Relaxed structures: Zr2B

In Zr2B, a fraction x of the Zr atoms was replaced by Ti. Every composition used one cell of 6 atoms with 4 of these sites, and the atoms and the lattice relaxed.

Zr2B (C2/m), relaxed in PBEsol (our DFT code):
{"group": "C2/m", "cell": {"a": 12.53, "b": 3.229, "c": 4.933, "beta": 100.19}, "sites": [["B", "4i", 0.2349, 0.5, 0.4047], ["Zr", "4i", 0.0804, 0, 0.2996], ["Zr", "4i", 0.1572, 0.5, 0.8378]]}

Zr2B (C2/m), relaxed in mBEEF (VASP):
{"group": "C2/m", "cell": {"a": 12.606, "b": 3.244, "c": 4.984, "beta": 100.38}, "sites": [["B", "4i", 0.2343, 0.5, 0.4053], ["Zr", "4i", 0.0807, 0, 0.2993], ["Zr", "4i", 0.1577, 0.5, 0.8363]]}

Zr2B (C2/m), relaxed in HISS (our DFT code):
{"group": "C2/m", "cell": {"a": 12.615, "b": 3.261, "c": 5.025, "beta": 100.88}, "sites": [["B", "4i", 0.2338, 0.5, 0.4038], ["Zr", "4i", 0.0805, 0, 0.2961], ["Zr", "4i", 0.1579, 0.5, 0.8321]]}

Zr2B (C2/m), relaxed in HSE06 (our DFT code):
{"group": "C2/m", "cell": {"a": 12.622, "b": 3.262, "c": 5.005, "beta": 100.58}, "sites": [["B", "4i", 0.2341, 0.5, 0.4033], ["Zr", "4i", 0.0808, 0, 0.2975], ["Zr", "4i", 0.1578, 0.5, 0.8339]]}

Zr2B (C2/m), relaxed in optB88-vdW (SIESTA):
{"group": "C2/m", "cell": {"a": 12.617, "b": 3.264, "c": 4.989, "beta": 100.27}, "sites": [["B", "4i", 0.2342, 0.5, 0.4032], ["Zr", "4i", 0.0799, 0, 0.2986], ["Zr", "4i", 0.157, 0.5, 0.8374]]}

Zr3TiB2 (Cm), relaxed in PBEsol (our DFT code):
{"group": "Cm", "cell": {"a": 12.105, "b": 3.193, "c": 4.887, "beta": 100.79}, "sites": [["B", "2a", 0.2384, 0.5, 0.4105], ["B", "2a", 0.2698, 0, 0.6023], ["Ti", "2a", 0.4161, 0.5, 0.6986], ["Zr", "2a", 0.0786, 0, 0.296], ["Zr", "2a", 0.1507, 0.5, 0.8317], ["Zr", "2a", 0.3465, 0, 0.161]]}

Zr3TiB2 (Cm), relaxed in mBEEF (VASP):
{"group": "Cm", "cell": {"a": 12.19, "b": 3.201, "c": 4.942, "beta": 101.19}, "sites": [["B", "2a", 0.23, 0.5, 0.3988], ["B", "2a", 0.2619, 0, 0.5888], ["Ti", "2a", 0.084, 0, 0.2975], ["Zr", "2a", 0.1538, 0.5, 0.8372], ["Zr", "2a", 0.3492, 0, 0.1714], ["Zr", "2a", 0.4211, 0.5, 0.7064]]}

Zr3TiB2 (Cm), relaxed in HISS (our DFT code):
{"group": "Cm", "cell": {"a": 12.187, "b": 3.216, "c": 4.97, "beta": 101.63}, "sites": [["B", "2a", 0.2298, 0.5, 0.3956], ["B", "2a", 0.2621, 0, 0.589], ["Ti", "2a", 0.0846, 0, 0.2969], ["Zr", "2a", 0.1534, 0.5, 0.8322], ["Zr", "2a", 0.349, 0, 0.176], ["Zr", "2a", 0.4212, 0.5, 0.7103]]}

Zr3TiB2 (Cm), relaxed in optB88-vdW (SIESTA):
{"group": "Cm", "cell": {"a": 12.185, "b": 3.227, "c": 4.941, "beta": 100.88}, "sites": [["B", "2a", 0.2379, 0.5, 0.4092], ["B", "2a", 0.2704, 0, 0.604], ["Ti", "2a", 0.4167, 0.5, 0.7001], ["Zr", "2a", 0.078, 0, 0.2948], ["Zr", "2a", 0.1501, 0.5, 0.8308], ["Zr", "2a", 0.3468, 0, 0.161]]}

ZrTiB (Cm), relaxed in PBEsol (our DFT code):
{"group": "Cm", "cell": {"a": 12.014, "b": 3.13, "c": 4.743, "beta": 100.33}, "sites": [["B", "2a", 0.2329, 0.5, 0.3898], ["B", "2a", 0.2635, 0, 0.5851], ["Ti", "2a", 0.0806, 0, 0.3021], ["Ti", "2a", 0.3442, 0, 0.1706], ["Zr", "2a", 0.1574, 0.5, 0.8453], ["Zr", "2a", 0.4214, 0.5, 0.7071]]}

ZrTiB (Cm), relaxed in mBEEF (VASP):
{"group": "Cm", "cell": {"a": 12.067, "b": 3.136, "c": 4.798, "beta": 100.62}, "sites": [["B", "2a", 0.2319, 0.5, 0.3901], ["B", "2a", 0.2634, 0, 0.582], ["Ti", "2a", 0.0791, 0, 0.3004], ["Ti", "2a", 0.346, 0, 0.1736], ["Zr", "2a", 0.1585, 0.5, 0.8453], ["Zr", "2a", 0.421, 0.5, 0.7085]]}

ZrTiB (Cm), relaxed in HISS (our DFT code):
{"group": "Cm", "cell": {"a": 12.043, "b": 3.138, "c": 4.835, "beta": 101.26}, "sites": [["B", "2a", 0.2313, 0.5, 0.3866], ["B", "2a", 0.2629, 0, 0.5792], ["Ti", "2a", 0.0802, 0, 0.2965], ["Ti", "2a", 0.346, 0, 0.1828], ["Zr", "2a", 0.1586, 0.5, 0.8409], ["Zr", "2a", 0.4209, 0.5, 0.714]]}

ZrTiB (Cm), relaxed in HSE06 (our DFT code):
{"group": "Cm", "cell": {"a": 12.074, "b": 3.144, "c": 4.818, "beta": 100.9}, "sites": [["B", "2a", 0.2317, 0.5, 0.3876], ["B", "2a", 0.2632, 0, 0.5818], ["Ti", "2a", 0.0804, 0, 0.2985], ["Ti", "2a", 0.3451, 0, 0.1786], ["Zr", "2a", 0.1587, 0.5, 0.8428], ["Zr", "2a", 0.4209, 0.5, 0.7107]]}

ZrTiB (Cm), relaxed in optB88-vdW (SIESTA):
{"group": "Cm", "cell": {"a": 12.099, "b": 3.161, "c": 4.791, "beta": 100.41}, "sites": [["B", "2a", 0.2362, 0.5, 0.4138], ["B", "2a", 0.2679, 0, 0.6118], ["Ti", "2a", 0.1547, 0.5, 0.8291], ["Ti", "2a", 0.4205, 0.5, 0.6992], ["Zr", "2a", 0.0783, 0, 0.292], ["Zr", "2a", 0.3424, 0, 0.1541]]}

ZrTi3B2 (Cm), relaxed in PBEsol (our DFT code):
{"group": "Cm", "cell": {"a": 11.548, "b": 3.084, "c": 4.684, "beta": 101.35}, "sites": [["B", "2a", 0.2361, 0.5, 0.392], ["B", "2a", 0.2686, 0, 0.5948], ["Ti", "2a", 0.0773, 0, 0.296], ["Ti", "2a", 0.3502, 0, 0.1716], ["Ti", "2a", 0.4181, 0.5, 0.7084], ["Zr", "2a", 0.1497, 0.5, 0.8372]]}

ZrTi3B2 (Cm), relaxed in mBEEF (VASP):
{"group": "Cm", "cell": {"a": 11.615, "b": 3.087, "c": 4.737, "beta": 101.94}, "sites": [["B", "2a", 0.2316, 0.5, 0.4074], ["B", "2a", 0.2645, 0, 0.6079], ["Ti", "2a", 0.0818, 0, 0.286], ["Ti", "2a", 0.1486, 0.5, 0.8245], ["Ti", "2a", 0.4235, 0.5, 0.7089], ["Zr", "2a", 0.35, 0, 0.1653]]}

ZrTi3B2 (Cm), relaxed in HISS (our DFT code):
{"group": "Cm", "cell": {"a": 11.571, "b": 3.091, "c": 4.75, "beta": 102.56}, "sites": [["B", "2a", 0.2328, 0.5, 0.4081], ["B", "2a", 0.2645, 0, 0.6115], ["Ti", "2a", 0.0825, 0, 0.2837], ["Ti", "2a", 0.1476, 0.5, 0.8161], ["Ti", "2a", 0.4232, 0.5, 0.712], ["Zr", "2a", 0.3495, 0, 0.1687]]}

ZrTi3B2 (Cm), relaxed in optB88-vdW (SIESTA):
{"group": "Cm", "cell": {"a": 11.63, "b": 3.116, "c": 4.728, "beta": 101.41}, "sites": [["B", "2a", 0.2354, 0.5, 0.3901], ["B", "2a", 0.269, 0, 0.5967], ["Ti", "2a", 0.076, 0, 0.2947], ["Ti", "2a", 0.3513, 0, 0.1719], ["Ti", "2a", 0.4186, 0.5, 0.7094], ["Zr", "2a", 0.1497, 0.5, 0.8372]]}

Ti2B (C2/m), relaxed in r2SCAN (our DFT code):
{"group": "C2/m", "cell": {"a": 11.518, "b": 3.03, "c": 4.553, "beta": 101.15}, "sites": [["B", "4i", 0.2334, 0.5, 0.3933], ["Ti", "4i", 0.0777, 0, 0.2916], ["Ti", "4i", 0.1551, 0.5, 0.8363]]}

Ti2B (C2/m), relaxed in PBEsol (our DFT code):
{"group": "C2/m", "cell": {"a": 11.425, "b": 3.013, "c": 4.495, "beta": 100.7}, "sites": [["B", "4i", 0.2336, 0.5, 0.3925], ["Ti", "4i", 0.0777, 0, 0.2939], ["Ti", "4i", 0.1552, 0.5, 0.8392]]}

Ti2B (C2/m), relaxed in mBEEF (VASP):
{"group": "C2/m", "cell": {"a": 11.494, "b": 3.014, "c": 4.541, "beta": 101.08}, "sites": [["B", "4i", 0.2332, 0.5, 0.3938], ["Ti", "4i", 0.0771, 0, 0.2922], ["Ti", "4i", 0.1552, 0.5, 0.8382]]}

Ti2B (C2/m), relaxed in HISS (our DFT code):
{"group": "C2/m", "cell": {"a": 11.435, "b": 3.003, "c": 4.538, "beta": 101.67}, "sites": [["B", "4i", 0.2335, 0.5, 0.3916], ["Ti", "4i", 0.0781, 0, 0.2882], ["Ti", "4i", 0.1547, 0.5, 0.8321]]}

Ti2B (C2/m), relaxed in HSE06 (our DFT code):
{"group": "C2/m", "cell": {"a": 11.473, "b": 3.014, "c": 4.547, "beta": 101.44}, "sites": [["B", "4i", 0.2334, 0.5, 0.3922], ["Ti", "4i", 0.078, 0, 0.2897], ["Ti", "4i", 0.1551, 0.5, 0.8341]]}

Ti2B (C2/m), relaxed in optB88-vdW (SIESTA):
{"group": "C2/m", "cell": {"a": 11.507, "b": 3.044, "c": 4.541, "beta": 100.86}, "sites": [["B", "4i", 0.233, 0.5, 0.3904], ["Ti", "4i", 0.077, 0, 0.2927], ["Ti", "4i", 0.1544, 0.5, 0.8383]]}
